Monoclinic Co3PtGe4 from first principles

This crystal was modelled from Co3NiGe4 (C2/m; itself made from CoGe by substitution) by replacing Ni by Pt.

We optimised the atoms and lattice with plane-wave r2SCAN, keeping the symmetry. For comparison we relaxed it with the hybrid HSE06, PBEsol and the machine-learned potential SevenNet-0.

Computing times, on virtual CPUs of a shared AMD EPYC server
Method | k-points | One run
r2SCAN | 11×11×8 | 1.8 min on 2 CPUs
PBEsol | 11×11×8 | 1.8 min on 1 CPU
r2SCAN+rVV10 | 11×11×8 | 64 s on 2 CPUs
HSE06 | 9×9×7 | 50 s on 12 CPUs
HSE12s | 9×9×7 | 70 s on 12 CPUs
SevenNet-0 | n/a | under 1 s on 1 CPU
One run is the wall time to compute the 8-atom cell from scratch, at fixed geometry with those k-points, plus any analysis of its bands, orbitals and charges, which differs between methods.

The properties listed below are for a state with no moment on Co. HSE06 tends to make a metal's bands too wide and its moments too large, so a GGA is often nearer to measurement. The density of states is a broadened average over interpolated bands, and can be 20% or more from the value at the Fermi level itself.

Monoclinic, C2/m (No. 12), with a = 11.749 Å, b = 3.783 Å, c = 5.061 Å, β = 100.6°
Co 2c (0, 0, 1/2), 4i (0.2020, 0, 0.330)
Pt 2a (0, 0, 0)
Ge 4i (0.8103, 0, 0.180), 4i (0.5852, 0, 0.338)

Property | r2SCAN | HSE06 | PBEsol | SevenNet-0
Formation energy (eV/atom) | −0.112 | −0.062 | −0.297 | −0.299
Volume per atom (Å³) | 13.82 | 13.69 | 13.68 | 14.04
Bulk modulus (GPa) | 161 | n/a | 166 | 151
Density of states at E_F (states/eV per atom) | 0.39 | 0.21 | 0.50 | n/a
Shear modulus (GPa) | 77 | n/a | 75 | 36
Debye temperature from elasticity (K) | 385 | n/a | 381 | 269
Highest phonon at Γ (cm⁻¹) | n/a | n/a | 319 | 255

It has no band gap in r2SCAN, and the states at the Fermi level are mainly Co d. It has none in HSE06 or HSE12s either.

At 0 K, PBEsol finds no imaginary vibration at the zone centre.